Relaxed structures: GaSeTe

In GaSeTe, a fraction x of the Ga atoms was replaced by In. Every composition used one cell of 12 atoms with 4 of these sites, and the atoms and the lattice relaxed.

GaSeTe (P1), relaxed in HSE06:
12
Lattice="-3.0988 6.3654 -0.0122 -4.8783 -5.6737 0.5063 -0.2528 -3.7496 7.1634" pbc="T T T"
Ga -0.238 0.028 0.071
Ga -4.226 0.374 0.318
Te -2.444 3.898 0.703
Te -3.333 -2.122 0.962
Se -3.784 2.089 1.966
Se -4.674 -3.93 2.225
Se -4.643 -0.238 4.157
Se -5.532 -6.258 4.416
Ga -2.625 -0.816 5.334
Ga -6.613 -0.47 5.581
Te -2.585 -3.449 5.653
Te -6.573 -3.103 5.9

InGa3Se4Te4 (P1), relaxed in PBEsol:
12
Lattice="-3.076 6.4177 0.1206 -4.9612 -5.7671 0.4015 -0.3262 -3.6683 6.6618" pbc="T T T"
In -0.328 -0.078 0.184
Te -2.319 3.776 0.856
Te -3.312 -2.128 0.997
Se -3.816 1.933 2.034
Se -4.711 -3.968 2.297
Se -4.742 -0.127 3.788
Se -5.649 -6.185 3.946
Te -2.752 -3.324 5.037
Ga -2.691 -0.678 4.977
Ga -6.698 -0.365 5.291
Te -6.682 -3.005 5.358
Ga -4.596 -3.361 6.934

InGa3Se4Te4 (P1), relaxed in r2SCAN:
12
Lattice="-3.106 6.5114 0.0494 -4.9813 -5.8429 0.441 -0.2816 -3.779 6.9868" pbc="T T T"
In -0.308 -0.026 0.224
Te -2.397 3.836 0.756
Te -3.369 -2.152 0.939
Se -3.811 2.014 1.941
Se -4.671 -3.939 2.303
Se -4.742 -0.159 4.057
Se -5.654 -6.351 4.251
Ga -2.698 -0.802 5.182
Te -2.699 -3.439 5.377
Ga -6.726 -0.483 5.472
Te -6.681 -3.116 5.68
Ga -4.571 -3.432 7.221

InGaSe2Te2 (P1), relaxed in PBEsol:
12
Lattice="-3.1511 6.4645 0.1681 -5.0381 -5.7848 0.4111 -0.3622 -3.6595 6.7224" pbc="T T T"
In -0.279 -0.048 0.16
Ga -4.314 0.307 0.346
Te -2.435 3.806 0.841
Te -3.401 -2.108 1.162
Se -3.896 1.938 2.099
Se -4.865 -3.995 2.359
Se -4.762 -0.13 3.744
Se -5.881 -6.23 3.898
Ga -2.761 -0.615 5.014
Te -2.824 -3.29 5.158
In -6.825 -0.22 5.389
Te -6.779 -3.048 5.489

InGaSe2Te2 (P1), relaxed in r2SCAN:
12
Lattice="-3.18 6.5548 0.0983 -5.0779 -5.8676 0.436 -0.3127 -3.7653 7.0204" pbc="T T T"
In -0.271 0.004 0.224
Ga -4.34 0.347 0.325
Te -2.508 3.86 0.725
Te -3.454 -2.136 1.082
Se -3.872 2.035 2
Se -4.821 -3.956 2.355
Se -4.77 -0.161 3.968
Se -5.919 -6.388 4.167
Ga -2.791 -0.76 5.177
Te -2.771 -3.418 5.479
In -6.876 -0.354 5.519
Te -6.785 -3.172 5.809

In3GaSe4Te4 (P1), relaxed in PBEsol:
12
Lattice="-3.1828 6.5623 0.1884 -5.0929 -5.8731 0.3935 -0.3674 -3.6948 6.6982" pbc="T T T"
In -0.298 -0.097 0.14
In -4.439 0.283 0.408
Te -3.363 -2.312 0.969
Te -2.38 3.927 1.055
Se -3.933 2.119 2.207
Se -4.818 -4.098 2.27
Se -5.023 -0.042 3.799
Se -5.761 -6.243 3.898
Te -2.818 -3.417 5.076
In -2.795 -0.598 5.053
Ga -6.95 -0.304 5.315
Te -6.967 -2.965 5.368

In3GaSe4Te4 (P1), relaxed in r2SCAN:
12
Lattice="-3.2067 6.6716 0.1354 -5.154 -5.9856 0.4052 -0.3301 -3.7983 6.9496" pbc="T T T"
In -0.284 -0.052 0.185
In -4.467 0.324 0.41
Te -3.466 -2.359 0.894
Te -2.459 3.989 0.945
Se -3.912 2.206 2.148
Se -4.815 -4.115 2.248
Se -5.06 -0.098 3.99
Se -5.796 -6.412 4.109
In -2.813 -0.707 5.172
Te -2.781 -3.524 5.368
Ga -7.015 -0.43 5.425
Te -6.988 -3.083 5.633
